Relaxed structures: Ag2HgGeSOTe2

Biaxial strain was applied to Ag2HgGeSOTe2 in the (001) plane. Positive strain is tensile. Indices refer to the conventional cell of the ordered crystal (P1). The atoms and the rest of the lattice relaxed, so that the only stress is the imposed one.

Ag2HgGeSOTe2 (P1), relaxed in optPBE-vdW (VASP):
8
Lattice="2.337 -3.2761 6.0683 2.3108 2.7772 6.1187 -5.4445 -0.0491 0.0006" pbc="T T T"
Ag -0.63 -0.066 2.949
Te 0.756 -2.159 4.309
S -1.823 1.209 4.829
Hg 2.163 -0.521 6.186
Ge -0.357 2.247 6.21
O 0.741 1.26 7.206
Te -1.532 -2.103 7.854
Ag 0.208 0.021 9.224

Ag2HgGeSOTe2 (P1), -1% biaxial strain in the (001) plane, relaxed in PBEsol (VASP):
8
Lattice="2.2235 -3.2811 6.0807 2.144 2.6032 6.0541 -5.1415 0.0017 0.0125" pbc="T T T"
Ag -0.618 -0.109 2.937
Te 0.746 -2.157 4.281
S -1.797 1.061 4.775
Ge -0.373 2.131 6.114
Hg 1.982 -0.568 6.247
O 0.676 1.168 7.157
Te -1.443 -2.078 7.835
Ag 0.275 -0.154 9.228

Ag2HgGeSOTe2 (P1), -1% biaxial strain in the (001) plane, relaxed in optPBE-vdW (VASP):
8
Lattice="2.3041 -3.2479 6.1469 2.2783 2.7333 6.1837 -5.4031 -0.0485 0.013" pbc="T T T"
Ag -0.64 -0.053 2.971
Te 0.738 -2.143 4.371
S -1.827 1.166 4.894
Hg 2.121 -0.526 6.278
Ge -0.369 2.208 6.272
O 0.719 1.228 7.287
Te -1.53 -2.087 7.954
Ag 0.2 0.011 9.354

Ag2HgGeSOTe2 (P1), -1% biaxial strain in the (001) plane, relaxed in r2SCAN (VASP) (doubtful: it relaxed to a cell whose proportions differ from the given one's by over 8%):
8
Lattice="2.387 -3.024 6.023 2.41 2.7711 6.1568 -5.4902 -0.0928 -0.0489" pbc="T T T"
Ag -0.732 -0.07 2.871
Te 0.846 -1.873 4.362
S -1.667 1.258 4.853
Hg 2.309 -0.353 6.174
Ge -0.238 2.279 6.217
O 0.84 1.308 7.224
Te -1.523 -1.97 7.796
Ag 0.145 0.055 9.096

Ag2HgGeSOTe2 (P1), -0.5% biaxial strain in the (001) plane, relaxed in PBEsol (VASP):
8
Lattice="2.2408 -3.2832 6.0271 2.1629 2.6357 6.0175 -5.1682 -0.0001 0.0065" pbc="T T T"
Ag -0.609 -0.105 2.92
Te 0.751 -2.16 4.24
S -1.798 1.095 4.735
Ge -0.37 2.154 6.083
Hg 2.004 -0.559 6.184
O 0.688 1.183 7.11
Te -1.443 -2.074 7.771
Ag 0.276 -0.114 9.155

Ag2HgGeSOTe2 (P1), -0.5% biaxial strain in the (001) plane, relaxed in optPBE-vdW (VASP):
8
Lattice="2.3238 -3.2564 6.0996 2.2999 2.7602 6.1481 -5.4311 -0.0507 0.0056" pbc="T T T"
Ag -0.635 -0.056 2.958
Te 0.748 -2.147 4.334
S -1.825 1.194 4.858
Hg 2.146 -0.521 6.223
Ge -0.362 2.231 6.239
O 0.733 1.247 7.241
Te -1.532 -2.091 7.895
Ag 0.204 0.026 9.279

Ag2HgGeSOTe2 (P1), -0.5% biaxial strain in the (001) plane, relaxed in r2SCAN (VASP) (doubtful: it relaxed to a cell whose proportions differ from the given one's by over 8%):
8
Lattice="2.4091 -3.0388 5.9849 2.4348 2.7906 6.1255 -5.5188 -0.0951 -0.0592" pbc="T T T"
Ag -0.732 -0.088 2.854
Te 0.865 -1.872 4.342
S -1.656 1.279 4.816
Hg 2.35 -0.345 6.133
Ge -0.223 2.298 6.183
O 0.854 1.321 7.184
Te -1.526 -1.987 7.747
Ag 0.136 0.048 9.023

Ag2HgGeSOTe2 (P1), +0.5% biaxial strain in the (001) plane, relaxed in PBEsol (VASP):
8
Lattice="2.2772 -3.2997 5.9391 2.1985 2.6788 5.9456 -5.2201 -0.0001 -0.0055" pbc="T T T"
Ag -0.598 -0.111 2.892
Te 0.768 -2.173 4.167
S -1.799 1.139 4.66
Ge -0.362 2.189 6.015
Hg 2.043 -0.549 6.083
O 0.71 1.21 7.019
Te -1.447 -2.077 7.658
Ag 0.29 -0.081 9.026

Ag2HgGeSOTe2 (P1), +0.5% biaxial strain in the (001) plane, relaxed in optPBE-vdW (VASP):
8
Lattice="2.3663 -3.2734 6.0198 2.3423 2.8039 6.0857 -5.4857 -0.0513 -0.0106" pbc="T T T"
Ag -0.636 -0.071 2.928
Te 0.777 -2.145 4.275
S -1.812 1.239 4.794
Hg 2.204 -0.508 6.135
Ge -0.342 2.277 6.176
O 0.763 1.287 7.164
Te -1.536 -2.1 7.795
Ag 0.207 0.028 9.14

Ag2HgGeSOTe2 (P1), +0.5% biaxial strain in the (001) plane, relaxed in r2SCAN (VASP) (doubtful: it relaxed to a cell whose proportions differ from the given one's by over 8%):
8
Lattice="2.4507 -3.0667 5.9159 2.4769 2.8215 6.0645 -5.5745 -0.0963 -0.0757" pbc="T T T"
Ag -0.73 -0.118 2.826
Te 0.896 -1.873 4.302
S -1.64 1.313 4.749
Hg 2.422 -0.332 6.05
Ge -0.202 2.331 6.123
O 0.877 1.343 7.11
Te -1.537 -2.011 7.656
Ag 0.122 0.03 8.893

Ag2HgGeSOTe2 (P1), +1% biaxial strain in the (001) plane, relaxed in PBEsol (VASP) (doubtful):
8
Lattice="2.2957 -3.3088 5.8961 2.2166 2.6993 5.9099 -5.2461 -0.0001 -0.0119" pbc="T T T"
Ag -0.592 -0.115 2.878
Te 0.778 -2.179 4.132
S -1.799 1.16 4.624
Hg 2.064 -0.545 6.034
Ge -0.357 2.206 5.981
O 0.721 1.224 6.975
Te -1.45 -2.08 7.603
Ag 0.297 -0.069 8.96

Ag2HgGeSOTe2 (P1), +1% biaxial strain in the (001) plane, relaxed in optPBE-vdW (VASP):
8
Lattice="2.3886 -3.2799 5.9793 2.3645 2.8277 6.056 -5.513 -0.0516 -0.0199" pbc="T T T"
Ag -0.637 -0.076 2.915
Te 0.793 -2.141 4.245
S -1.804 1.265 4.764
Hg 2.235 -0.5 6.09
Ge -0.33 2.302 6.146
O 0.779 1.309 7.126
Te -1.536 -2.104 7.744
Ag 0.208 0.03 9.067

Ag2HgGeSOTe2 (P1), +1% biaxial strain in the (001) plane, relaxed in r2SCAN (VASP) (doubtful: it relaxed to a cell whose proportions differ from the given one's by over 8%):
8
Lattice="2.4697 -3.0814 5.8806 2.4961 2.8361 6.0323 -5.6023 -0.0968 -0.0824" pbc="T T T"
Ag -0.728 -0.13 2.812
Te 0.91 -1.877 4.279
S -1.636 1.329 4.715
Hg 2.456 -0.328 6.008
Ge -0.194 2.346 6.091
O 0.886 1.354 7.072
Te -1.543 -2.024 7.61
Ag 0.114 0.021 8.828

Ag2HgGeSOTe2 (P1), +1% biaxial strain in the (001) plane, other dimensions held, relaxed in PBEsol (VASP):
8
Lattice="2.2817 -3.323 5.9825 2.2026 2.6852 5.9823 -5.2461 -0.0001 0.0004" pbc="T T T"
Ag -0.594 -0.132 2.92
Te 0.765 -2.192 4.213
S -1.796 1.141 4.689
Hg 2.057 -0.539 6.108
Ge -0.371 2.196 6.063
O 0.696 1.212 7.069
Te -1.48 -2.096 7.71
Ag 0.271 -0.1 9.09

Ag2HgGeSOTe2 (P1), +1% biaxial strain in the (001) plane, other dimensions held, relaxed in optPBE-vdW (VASP):
8
Lattice="2.3684 -3.2964 6.0581 2.3442 2.811 6.1176 -5.513 -0.0515 -0.0024" pbc="T T T"
Ag -0.629 -0.092 2.963
Te 0.778 -2.162 4.322
S -1.814 1.247 4.821
Hg 2.223 -0.497 6.153
Ge -0.353 2.286 6.222
O 0.743 1.289 7.212
Te -1.573 -2.122 7.842
Ag 0.172 0.005 9.179

Ag2HgGeSOTe2 (P1), +1% biaxial strain in the (001) plane, other dimensions held, relaxed in r2SCAN (VASP) (doubtful: it relaxed to a cell whose proportions differ from the given one's by over 8%):
8
Lattice="2.4547 -3.0846 5.9503 2.4809 2.8328 6.0965 -5.6021 -0.0967 -0.0692" pbc="T T T"
Ag -0.727 -0.149 2.854
Te 0.904 -1.881 4.354
S -1.635 1.328 4.769
Hg 2.457 -0.312 6.063
Ge -0.209 2.344 6.169
O 0.859 1.348 7.16
Te -1.572 -2.031 7.697
Ag 0.069 0.016 8.929
